Tetragonal Ni2W2Si3Ge from first principles

Ni2W2Si3Ge was derived from Co2Mo2Si3Ge (P4mm; itself made from CoSi by substitution) by replacing Co by Ni, then replacing Mo by W.

Method
We optimised the atoms and lattice with plane-wave r2SCAN in our DFT code, keeping the symmetry. For comparison we relaxed it with the hybrid HSE06 (our DFT code) and PBEsol (our DFT code).

Computing times, on virtual CPUs of a shared AMD EPYC server
Method | k-points | One run
r2SCAN (our DFT code) | 12×12×3 | 74 s on 1 CPU
r2SCAN (VASP) | 12×12×3 | not given
PBEsol (our DFT code) | 12×12×3 | 46 s on 1 CPU
r2SCAN (our DFT code, second run) | 12×12×3 | 2.4 min on 2 CPUs
N12-SX (VASP) | 12×12×4 | not given
HSE06 (our DFT code) | 10×10×3 | 60 s on 4 CPUs
RPA@r2SCAN (VASP) | n/a | not given
One run is the wall time to compute the 8-atom cell from scratch, at fixed geometry with those k-points, plus any analysis of its bands, orbitals and charges, which differs between methods. N12-SX (VASP) takes its exact exchange from every second k-point along each axis. The RPA's time for a cell covers about twenty starts of its program, on the primitive cell and several k-meshes, which count as one run.

A machine-learned potential finds that this structure, once disturbed, distorts and gains at least 19 meV per atom. The properties listed below are for a state with no moment on Ni. HSE06 tends to make a metal's bands too wide and its moments too large, so a GGA is often nearer to measurement. The density of states is a broadened average over interpolated bands, and can be 20% or more from the value at the Fermi level itself.

Structure
data_Ni2W2Si3Ge
_symmetry_space_group_name_H-M 'P4mm'
_symmetry_Int_Tables_number 99
_cell_length_a 3.042
_cell_length_b 3.042
_cell_length_c 11.203
_cell_angle_alpha 90
_cell_angle_beta 90
_cell_angle_gamma 90
loop_
_atom_site_label
_atom_site_fract_x
_atom_site_fract_y
_atom_site_fract_z
Si1 0.5 0.5 0.8696
Si2 0.5 0.5 0.6102
Si3 0.5 0.5 0.3797
Ni1 0 0 0.4886
Ni2 0 0 0.2734
Ge1 0.5 0.5 0.1405
W1 0 0 0.0006
W2 0 0 0.7375

Properties
Method | Formation energy (eV/atom) | Volume per atom (Å³) | Density of states at E_F (states/eV per atom) | Highest phonon at Γ (cm⁻¹)
r2SCAN | 0.064 | 12.96 | 0.68 | n/a
HSE06 | 0.041 | 13.01 | 0.49 | 337
PBEsol | −0.091 | 12.90 | 0.74 | 332

It has no band gap in r2SCAN. It has none in N12-SX or HSE06 either.

Stability
At 0 K, PBEsol finds it unstable against strain. In r2SCAN it is unstable against its elements. The RPA's numerical error is about 5 meV per atom in a crystal with a clear gap and 15 in one without, or at times three times that, so it doesn't resolve smaller differences. Its formation energies count from magnetic elements whose own energies can be 0.1 to 0.2 eV per atom off. In RPA@r2SCAN (VASP), at the r2SCAN geometry, this crystal's formation energy from the elements is 0.080 eV/atom.